Relaxed structures: Mg4Rh7As6

One point defect at a time was put into Mg4Rh7As6: As vacancy; Mg-on-As antisite; Rh vacancy (4-fold site). The perfect cell has 34 atoms. Its lattice was held, and the atoms relaxed.

Mg4Rh7As6 (Im-3m), relaxed in r2SCAN:
{"group": "Im-3m", "cell": {"a": 8.085}, "sites": [["As", "12e", 0, 0, 0.3148], ["Mg", "8c", 0.25, 0.25, 0.25], ["Rh", "2a", 0, 0, 0], ["Rh", "12d", 0, 0.25, 0.5]]}

Mg4Rh7As6 (Im-3m), relaxed in PBEsol:
{"group": "Im-3m", "cell": {"a": 8.046}, "sites": [["As", "12e", 0, 0, 0.3139], ["Mg", "8c", 0.25, 0.25, 0.25], ["Rh", "2a", 0, 0, 0], ["Rh", "12d", 0, 0.25, 0.5]]}

A neutral As vacancy in Mg4Rh7As6 (Im-3m), 34-atom cell, relaxed in r2SCAN:
{"group": "P4mm", "cell": {"a": 8.085, "c": 8.085}, "sites": [["As", "1a", 0, 0, 0.6629], ["As", "1b", 0.5, 0.5, 0.1899], ["As", "1b", 0.5, 0.5, 0.8174], ["As", "4e", 0, 0.3115, 0.9985], ["As", "4f", 0.1868, 0.5, 0.4983], ["Mg", "4d", 0.2285, 0.2285, 0.2528], ["Mg", "4d", 0.2504, 0.2504, 0.7504], ["Rh", "1a", 0, 0, 0.972], ["Rh", "1b", 0.5, 0.5, 0.5023], ["Rh", "2c", 0, 0.5, 0.2478], ["Rh", "2c", 0, 0.5, 0.7546], ["Rh", "4e", 0, 0.2537, 0.5055], ["Rh", "4f", 0.2499, 0.5, 0.0036]]}

A neutral As vacancy in Mg4Rh7As6 (Im-3m), 34-atom cell, relaxed in PBEsol:
{"group": "P4mm", "cell": {"a": 8.046, "c": 8.046}, "sites": [["As", "1a", 0, 0, 0.6664], ["As", "1b", 0.5, 0.5, 0.1916], ["As", "1b", 0.5, 0.5, 0.8175], ["As", "4e", 0, 0.3114, 0.9976], ["As", "4f", 0.1876, 0.5, 0.4975], ["Mg", "4d", 0.2278, 0.2278, 0.2519], ["Mg", "4d", 0.2511, 0.2511, 0.7501], ["Rh", "1a", 0, 0, 0.975], ["Rh", "1b", 0.5, 0.5, 0.5034], ["Rh", "2c", 0, 0.5, 0.2481], ["Rh", "2c", 0, 0.5, 0.7536], ["Rh", "4e", 0, 0.2534, 0.506], ["Rh", "4f", 0.25, 0.5, 0.0041]]}

A neutral Mg-on-As antisite in Mg4Rh7As6 (Im-3m), 34-atom cell, relaxed in r2SCAN:
{"group": "P4mm", "cell": {"a": 8.085, "c": 8.085}, "sites": [["As", "1a", 0, 0, 0.6601], ["As", "1b", 0.5, 0.5, 0.1832], ["As", "1b", 0.5, 0.5, 0.8115], ["As", "4e", 0, 0.3101, 0.0044], ["As", "4f", 0.1856, 0.5, 0.5044], ["Mg", "1a", 0, 0, 0.293], ["Mg", "4d", 0.2442, 0.2442, 0.753], ["Mg", "4d", 0.2573, 0.2573, 0.2582], ["Rh", "1a", 0, 0, 0.9717], ["Rh", "1b", 0.5, 0.5, 0.498], ["Rh", "2c", 0, 0.5, 0.2463], ["Rh", "2c", 0, 0.5, 0.7578], ["Rh", "4e", 0, 0.2559, 0.4996], ["Rh", "4f", 0.2502, 0.5, 0.999]]}

A neutral Mg-on-As antisite in Mg4Rh7As6 (Im-3m), 34-atom cell, relaxed in PBEsol:
{"group": "P4mm", "cell": {"a": 8.046, "c": 8.046}, "sites": [["As", "1a", 0, 0, 0.6619], ["As", "1b", 0.5, 0.5, 0.184], ["As", "1b", 0.5, 0.5, 0.8109], ["As", "4e", 0, 0.3097, 0.0042], ["As", "4f", 0.1864, 0.5, 0.5045], ["Mg", "1a", 0, 0, 0.2913], ["Mg", "4d", 0.2446, 0.2446, 0.7531], ["Mg", "4d", 0.2568, 0.2568, 0.2578], ["Rh", "1a", 0, 0, 0.9703], ["Rh", "1b", 0.5, 0.5, 0.498], ["Rh", "2c", 0, 0.5, 0.2468], ["Rh", "2c", 0, 0.5, 0.7573], ["Rh", "4e", 0, 0.2557, 0.5001], ["Rh", "4f", 0.2502, 0.5, 0.9992]]}

A neutral Rh vacancy (4-fold site) in Mg4Rh7As6 (Im-3m), 34-atom cell, relaxed in r2SCAN:
{"group": "P-4m2", "cell": {"a": 8.085, "c": 8.085}, "sites": [["As", "2g", 0, 0.5, 0.5668], ["As", "2g", 0, 0.5, 0.938], ["As", "4j", 0, 0.1853, 0.2506], ["As", "4k", 0.3172, 0.5, 0.2455], ["Mg", "4h", 0.2531, 0.2531, 0], ["Mg", "4i", 0.2516, 0.2516, 0.5], ["Rh", "1a", 0, 0, 0], ["Rh", "1c", 0.5, 0.5, 0.5], ["Rh", "1d", 0, 0, 0.5], ["Rh", "2g", 0, 0.5, 0.2564], ["Rh", "4j", 0, 0.2519, 0.7489], ["Rh", "4k", 0.2521, 0.5, 0.7521]]}

A neutral Rh vacancy (4-fold site) in Mg4Rh7As6 (Im-3m), 34-atom cell, relaxed in PBEsol:
{"group": "P-4m2", "cell": {"a": 8.046, "c": 8.046}, "sites": [["As", "2g", 0, 0.5, 0.5659], ["As", "2g", 0, 0.5, 0.9393], ["As", "4j", 0, 0.1864, 0.2506], ["As", "4k", 0.3169, 0.5, 0.2452], ["Mg", "4h", 0.2527, 0.2527, 0], ["Mg", "4i", 0.2515, 0.2515, 0.5], ["Rh", "1a", 0, 0, 0], ["Rh", "1c", 0.5, 0.5, 0.5], ["Rh", "1d", 0, 0, 0.5], ["Rh", "2g", 0, 0.5, 0.2557], ["Rh", "4j", 0, 0.2516, 0.7493], ["Rh", "4k", 0.2517, 0.5, 0.7527]]}
